Relaxed structures: Ta2Mo2Se5Te3

One point defect at a time was put into Ta2Mo2Se5Te3: Mo vacancy (site 1 of 2); Ta vacancy (next to 5 Se and 1 Te). The perfect cell has 24 atoms. Its lattice was held, and the atoms relaxed.

Ta2Mo2Se5Te3 (P1), relaxed in r2SCAN+rVV10 (VASP):
24
Lattice="0 6.951 0 1.2442 -3.4755 -5.891 -13.7533 -1.7377 0.1394" pbc="T T T"
Se -7.381 -3.476 -5.698
Se -7.381 0 -5.698
Te -0.544 -1.738 -5.246
Te -0.544 1.738 -5.246
Mo -2.552 -0.001 -4.647
Mo -2.552 3.475 -4.647
Ta -9.455 -3.476 -4.18
Ta -9.455 0 -4.18
Se -11.216 -1.738 -3.401
Se -11.216 1.737 -3.401
Se -4.513 0 -3.011
Se -4.513 3.476 -3.011
Te -7.849 -1.738 -2.702
Te -7.849 1.737 -2.702
Te -1.17 0.002 -2.304
Te -1.17 3.477 -2.304
Mo -3.177 1.738 -1.698
Mo -3.177 5.214 -1.698
Ta -10.101 -1.738 -1.029
Ta -10.101 1.737 -1.029
Se -11.954 0 -0.532
Se -11.954 3.475 -0.532
Se -5.142 1.737 -0.061
Se -5.142 5.213 -0.061

Ta2Mo2Se5Te3 (P1), relaxed in rev-vdW-DF2 (VASP):
24
Lattice="0 6.9241 0 1.2404 -3.462 -5.8722 -13.6527 -1.731 0.1513" pbc="T T T"
Se -7.305 -3.462 -5.663
Se -7.305 0 -5.663
Te -0.496 -1.732 -5.222
Te -0.496 1.73 -5.222
Mo -2.525 -0.002 -4.63
Mo -2.525 3.46 -4.63
Ta -9.396 -3.462 -4.138
Ta -9.396 0 -4.138
Se -11.18 -1.731 -3.394
Se -11.18 1.731 -3.394
Se -4.5 0 -3.005
Se -4.5 3.462 -3.005
Te -7.752 -1.731 -2.677
Te -7.752 1.731 -2.677
Te -1.12 0.003 -2.292
Te -1.12 3.465 -2.292
Mo -3.147 1.732 -1.69
Mo -3.147 5.194 -1.69
Ta -10.028 -1.731 -1.035
Ta -10.028 1.731 -1.035
Se -11.898 0 -0.516
Se -11.898 3.462 -0.516
Se -5.128 1.729 -0.063
Se -5.128 5.191 -0.063

A neutral Mo vacancy (site 1 of 2) in Ta2Mo2Se5Te3 (P1), 24-atom cell, relaxed in r2SCAN+rVV10 (VASP):
23
Lattice="0 6.951 0 1.2442 -3.4755 -5.891 -13.7533 -1.7377 0.1394" pbc="T T T"
Se -7.4 -3.477 -5.685
Se -7.396 -0.022 -5.688
Te -0.63 1.783 -5.266
Te -0.405 -1.705 -4.669
Mo -2.633 -0.042 -4.714
Mo -2.643 3.583 -4.638
Ta -9.453 -3.57 -4.139
Ta -9.449 0.071 -4.145
Se -11.162 -1.743 -3.392
Se -11.268 1.72 -3.388
Se -4.526 -0.113 -3.196
Se -4.591 3.652 -3.204
Te -7.885 -1.75 -2.686
Te -7.787 1.726 -2.664
Te -1.246 0.038 -2.319
Te -1.326 3.324 -2.2
Mo -3.2 5.211 -1.758
Ta -10.1 1.725 -1.074
Ta -10.121 -1.75 -0.987
Se -11.952 0.009 -0.497
Se -11.955 3.442 -0.505
Se -4.654 1.748 -0.392
Se -5.148 5.255 -0.114

A neutral Mo vacancy (site 1 of 2) in Ta2Mo2Se5Te3 (P1), 24-atom cell, relaxed in rev-vdW-DF2 (VASP):
23
Lattice="0 6.9241 0 1.2404 -3.462 -5.8722 -13.6527 -1.731 0.1513" pbc="T T T"
Se -7.32 -3.465 -5.647
Se -7.315 -0.018 -5.649
Te -0.565 1.757 -5.23
Te -0.354 -1.705 -4.712
Mo -2.597 -0.043 -4.689
Mo -2.596 3.55 -4.655
Ta -9.391 -3.556 -4.099
Ta -9.385 0.071 -4.108
Se -11.119 -1.735 -3.378
Se -11.231 1.713 -3.377
Se -4.536 -0.148 -3.196
Se -4.563 3.647 -3.201
Te -7.795 -1.742 -2.652
Te -7.689 1.722 -2.633
Te -1.235 0.086 -2.26
Te -1.278 3.326 -2.2
Mo -3.172 5.197 -1.724
Ta -10.031 1.722 -1.067
Ta -10.052 -1.742 -0.985
Se -11.899 0.009 -0.479
Se -11.906 3.431 -0.488
Se -4.624 1.743 -0.419
Se -5.142 5.221 -0.112

A neutral Ta vacancy (next to 5 Se and 1 Te) in Ta2Mo2Se5Te3 (P1), 24-atom cell, relaxed in r2SCAN+rVV10 (VASP):
23
Lattice="0 6.951 0 1.2442 -3.4755 -5.891 -13.7533 -1.7377 0.1394" pbc="T T T"
Se -7.281 -3.775 -5.405
Te -0.523 -1.743 -5.248
Te -0.524 1.74 -5.23
Mo -2.534 -0.005 -4.65
Mo -2.543 3.476 -4.651
Ta -9.556 0.111 -4.256
Ta -9.56 -3.537 -4.155
Se -11.274 -1.706 -3.396
Se -11.12 1.773 -3.198
Te -7.503 1.798 -3.19
Se -4.481 -0.014 -3.01
Se -4.478 3.495 -2.995
Te -7.977 -1.633 -2.673
Te -1.146 0.009 -2.303
Te -1.152 3.475 -2.305
Mo -3.162 1.738 -1.699
Mo -3.144 5.221 -1.683
Ta -10.218 -1.761 -0.957
Se -11.845 0.121 -0.485
Se -12.141 3.591 -0.477
Se -5.132 1.737 -0.071
Se -5.122 5.206 -0.063
Se -8.84 3.269 0.02

A neutral Ta vacancy (next to 5 Se and 1 Te) in Ta2Mo2Se5Te3 (P1), 24-atom cell, relaxed in rev-vdW-DF2 (VASP):
23
Lattice="0 6.9241 0 1.2404 -3.462 -5.8722 -13.6527 -1.731 0.1513" pbc="T T T"
Se -7.199 -3.749 -5.39
Te -0.482 -1.732 -5.223
Te -0.481 1.738 -5.205
Mo -2.512 -0.001 -4.634
Mo -2.523 3.467 -4.636
Ta -9.475 0.103 -4.222
Ta -9.491 -3.513 -4.136
Se -11.216 -1.694 -3.378
Se -11.088 1.766 -3.201
Te -7.447 1.783 -3.113
Se -4.475 -0.012 -3.004
Se -4.471 3.487 -2.986
Te -7.877 -1.643 -2.653
Te -1.104 0.012 -2.286
Te -1.113 3.465 -2.29
Mo -3.14 1.734 -1.691
Mo -3.121 5.205 -1.673
Ta -10.129 -1.751 -0.952
Se -11.799 0.117 -0.489
Se -12.052 3.547 -0.483
Se -5.126 1.735 -0.073
Se -5.116 5.189 -0.065
Se -8.73 3.249 0.04
